Cubic RbLaTiNbO6 from first principles

This crystal was modelled from KLaZrNbO6 (F-43m) by replacing Zr by Ti, then replacing K by Rb.

How was it computed?
The geometry is from PBEsol (Quantum ESPRESSO, 90 Ry cutoff) under symmetry constraints. Values from the machine-learned potential SevenNet-0 follow a separate relaxation.

Computing times, on virtual CPUs of a shared server
Method | k-points | One run
PBEsol (Quantum ESPRESSO) | 7×7×7 | 3.8 min on 8 CPUs
r2SCAN (VASP) | 7×7×7 | not given
SevenNet-0 | n/a | 1 s on 1 CPU
One run is the wall time to compute the 10-atom cell from scratch, at fixed geometry with those k-points, plus any analysis of its bands, orbitals and charges, which differs between methods.

A machine-learned potential finds that this structure, once disturbed, distorts and gains at least 8 meV per atom. The density of states is a broadened average over interpolated bands, and can be 20% or more from the value at the Fermi level itself.

Where are the atoms?
The crystal is cubic (F-43m). Its primitive cell in extended XYZ format, in Å:
10
Lattice="0 4.856 -2.8036 0 4.856 2.8036 4.5782 3.2373 0" pbc="T T T"
O 1.152 5.671 -1.392
O 3.426 7.278 1.392
O 1.152 5.671 1.392
O 3.426 7.278 -1.392
O 3.426 4.867 0
O 1.152 8.082 0
Rb 3.434 9.712 0
Ti 2.289 6.475 0
Nb 0 0 0
La 1.145 3.237 0

What is known of its stability?
At 0 K, SevenNet-0 finds it unstable, with imaginary vibration at the zone centre (down to 164i cm⁻¹).

What does the calculation predict?
Method | Formation energy (eV/atom) | Volume per atom (Å³) | Density of states at E_F (states/eV per atom)
PBEsol | −2.932 | 12.47 | 0.22
SevenNet-0 | −2.804 | 13.03 | n/a

It has no band gap in PBEsol, and the states at the Fermi level are mainly Ti d and Nb d.